Relaxed structures: Sc2HfPt9

One point defect at a time was put into Sc2HfPt9: Sc vacancy; Hf-on-Sc antisite; Pt vacancy (site 4 of 4). The perfect cell has 24 atoms. Its lattice was held, and the atoms relaxed.

Sc2HfPt9 (P4/mmm), relaxed in r2SCAN (VASP):
{"group": "P4/mmm", "cell": {"a": 3.995, "c": 11.931}, "sites": [["Hf", "1a", 0, 0, 0], ["Pt", "1c", 0.5, 0.5, 0], ["Pt", "2e", 0, 0.5, 0.5], ["Pt", "2h", 0.5, 0.5, 0.3329], ["Pt", "4i", 0, 0.5, 0.1658], ["Sc", "2g", 0, 0, 0.3358]]}

Sc2HfPt9 (P4/mmm), relaxed in PBEsol (VASP):
{"group": "P4/mmm", "cell": {"a": 3.966, "c": 11.851}, "sites": [["Hf", "1a", 0, 0, 0], ["Pt", "1c", 0.5, 0.5, 0], ["Pt", "2e", 0, 0.5, 0.5], ["Pt", "2h", 0.5, 0.5, 0.3332], ["Pt", "4i", 0, 0.5, 0.1664], ["Sc", "2g", 0, 0, 0.3358]]}

A neutral Sc vacancy in Sc2HfPt9 (P4/mmm), 24-atom cell, relaxed in r2SCAN (VASP):
{"group": "I4mm", "cell": {"a": 5.65, "c": 23.862}, "sites": [["Hf", "2a", 0, 0, 0.0009], ["Hf", "2a", 0, 0, 0.5047], ["Pt", "4b", 0, 0.5, 0.0008], ["Pt", "4b", 0, 0.5, 0.1665], ["Pt", "4b", 0, 0.5, 0.3327], ["Pt", "8c", 0.2461, 0.2461, 0.2473], ["Pt", "8c", 0.2472, 0.2472, 0.0853], ["Pt", "8c", 0.2497, 0.2497, 0.4173], ["Sc", "2a", 0, 0, 0.3316], ["Sc", "2a", 0, 0, 0.6676], ["Sc", "2a", 0, 0, 0.8277]]}

A neutral Sc vacancy in Sc2HfPt9 (P4/mmm), 24-atom cell, relaxed in PBEsol (VASP):
{"group": "I4mm", "cell": {"a": 5.609, "c": 23.702}, "sites": [["Hf", "2a", 0, 0, 0.001], ["Hf", "2a", 0, 0, 0.5044], ["Pt", "4b", 0, 0.5, 0.0009], ["Pt", "4b", 0, 0.5, 0.1666], ["Pt", "4b", 0, 0.5, 0.3325], ["Pt", "8c", 0.2462, 0.2462, 0.2474], ["Pt", "8c", 0.2471, 0.2471, 0.0856], ["Pt", "8c", 0.2497, 0.2497, 0.417], ["Sc", "2a", 0, 0, 0.3315], ["Sc", "2a", 0, 0, 0.6676], ["Sc", "2a", 0, 0, 0.8278]]}

A neutral Hf-on-Sc antisite in Sc2HfPt9 (P4/mmm), 24-atom cell, relaxed in r2SCAN (VASP):
{"group": "I4mm", "cell": {"a": 5.65, "c": 23.862}, "sites": [["Hf", "2a", 0, 0, 0.168], ["Hf", "2a", 0, 0, 0.4992], ["Hf", "2a", 0, 0, 0.9996], ["Pt", "4b", 0, 0.5, 0.0002], ["Pt", "4b", 0, 0.5, 0.1664], ["Pt", "4b", 0, 0.5, 0.3335], ["Pt", "8c", 0.2495, 0.2495, 0.0831], ["Pt", "8c", 0.2496, 0.2496, 0.2498], ["Pt", "8c", 0.25, 0.25, 0.4172], ["Sc", "2a", 0, 0, 0.3325], ["Sc", "2a", 0, 0, 0.6678], ["Sc", "2a", 0, 0, 0.833]]}

A neutral Hf-on-Sc antisite in Sc2HfPt9 (P4/mmm), 24-atom cell, relaxed in PBEsol (VASP):
{"group": "I4mm", "cell": {"a": 5.609, "c": 23.702}, "sites": [["Hf", "2a", 0, 0, 0.168], ["Hf", "2a", 0, 0, 0.4992], ["Hf", "2a", 0, 0, 0.9996], ["Pt", "4b", 0, 0.5, 0.0001], ["Pt", "4b", 0, 0.5, 0.1665], ["Pt", "4b", 0, 0.5, 0.3334], ["Pt", "8c", 0.2497, 0.2497, 0.0832], ["Pt", "8c", 0.2498, 0.2498, 0.2499], ["Pt", "8c", 0.25, 0.25, 0.4169], ["Sc", "2a", 0, 0, 0.3325], ["Sc", "2a", 0, 0, 0.6678], ["Sc", "2a", 0, 0, 0.8329]]}

A neutral Pt vacancy (site 4 of 4) in Sc2HfPt9 (P4/mmm), 24-atom cell, relaxed in r2SCAN (VASP):
23
Lattice="-3.995 3.995 0 -3.995 -3.995 0 3.995 0 11.9312" pbc="T T T"
Hf -3.995 -3.958 0.031
Pt -5.981 -1.998 0.032
Pt -2.009 -1.998 0.032
Hf -3.995 -0.037 0.031
Pt -5.993 0 1.978
Pt -1.998 0 1.978
Pt -3.995 1.998 1.973
Pt -1.968 -1.998 3.94
Pt -2.027 1.998 3.94
Sc -3.995 -0.065 3.959
Sc 0 0.065 3.959
Pt -3.995 -1.998 5.933
Pt -5.993 0 5.935
Pt -1.998 0 5.935
Pt 0 -1.998 5.98
Sc -3.995 -0.001 7.925
Sc 0 0.001 7.925
Pt -1.998 -1.998 7.962
Pt -1.997 1.998 7.962
Pt 0 -1.998 9.983
Pt -1.998 0 9.987
Pt 1.998 0 9.987
Pt 0 1.998 9.958

A neutral Pt vacancy (site 4 of 4) in Sc2HfPt9 (P4/mmm), 24-atom cell, relaxed in PBEsol (VASP):
23
Lattice="-3.966 3.966 0 -3.966 -3.966 0 3.966 0 11.8509" pbc="T T T"
Hf -3.966 -3.923 0.037
Pt -1.985 -1.983 0.028
Hf -3.966 -0.043 0.037
Pt -1.981 1.983 0.028
Pt -5.949 0 1.971
Pt -1.983 0 1.971
Pt -3.966 1.983 1.967
Pt -1.95 -1.983 3.92
Sc -3.966 -0.068 3.931
Sc 0 0.068 3.931
Pt -2.016 1.983 3.92
Pt -3.966 -1.983 5.895
Pt 0 -1.983 5.937
Pt -5.949 0 5.898
Pt -1.983 0 5.898
Pt -1.984 -1.983 7.905
Sc -3.966 -0.001 7.871
Sc 0 0.001 7.871
Pt -1.982 1.983 7.905
Pt 0 -1.983 9.909
Pt -1.983 0 9.912
Pt 1.983 0 9.912
Pt 0 1.983 9.887
